Ta2Si3C4Ge (I-4m2)

This crystal was derived from Sn2Si3C4Ge (I-4m2; itself made from SiC by substitution) by replacing Sn by Ta.

Method
Structure relaxed by r2SCAN in our DFT code. Relaxed separately: the hybrid HSE06 (our DFT code), PBEsol (our DFT code) and the machine-learned potential MACE-MPA-0.

Computing times, on virtual CPUs of a shared AMD EPYC server
Method | k-points | One run
r2SCAN (our DFT code) | 8×8×8 | 72 s on 1 CPU
PBEsol (our DFT code) | 8×8×8 | 37 s on 1 CPU
revTPSS (VASP) | 8×8×8 | not given
TM (VASP) | 8×8×8 | not given
HSE06 (our DFT code) | 8×8×8 | 61 s on 8 CPUs
MACE-MPA-0 | n/a | under 1 s on 1 CPU
One run is the wall time to compute the 10-atom cell from scratch, at fixed geometry with those k-points, plus any analysis of its bands, orbitals and charges, which differs between methods.

The formation energy's elemental references include diamond-cubic C. HSE06 tends to make a metal's bands too wide and its moments too large, so a GGA is often nearer to measurement. The density of states is a broadened average over interpolated bands, and can be 20% or more from the value at the Fermi level itself.

Structure
data_Ta2Si3C4Ge
_symmetry_space_group_name_H-M 'I-4m2'
_symmetry_Int_Tables_number 119
_cell_length_a 3.302
_cell_length_b 3.302
_cell_length_c 25.03
_cell_angle_alpha 90
_cell_angle_beta 90
_cell_angle_gamma 90
loop_
_atom_site_label
_atom_site_fract_x
_atom_site_fract_y
_atom_site_fract_z
C1 0 0 0.3942
C2 0 0 0.208
Si1 0.5 0 0.0694
Si2 0.5 0 0.25
Ge1 0 0 0
Ta1 0 0.5 0.1567

Stability
At 0 K, r2SCAN finds no imaginary vibration at the zone centre. In r2SCAN it is unstable against its elements.

Properties
Property | r2SCAN | HSE06 | PBEsol | MACE-MPA-0
Formation energy (eV/atom) | 0.210 | 0.284 | 0.258 | 0.135
Volume per atom (Å³) | 13.64 | 13.59 | 13.52 | 13.44
Bulk modulus (GPa) | n/a | n/a | 166 | 125
Density of states at E_F (states/eV per atom) | 0.49 | 0.39 | 0.52 | n/a
Highest phonon at Γ (cm⁻¹) | 741 | 758 | 764 | 572

It has no band gap in r2SCAN. It has none in HSE06 either. With 11×11×11 k-points in place of 8×8×8, r2SCAN gives a density of states at E_F of 0.54 states/eV per atom.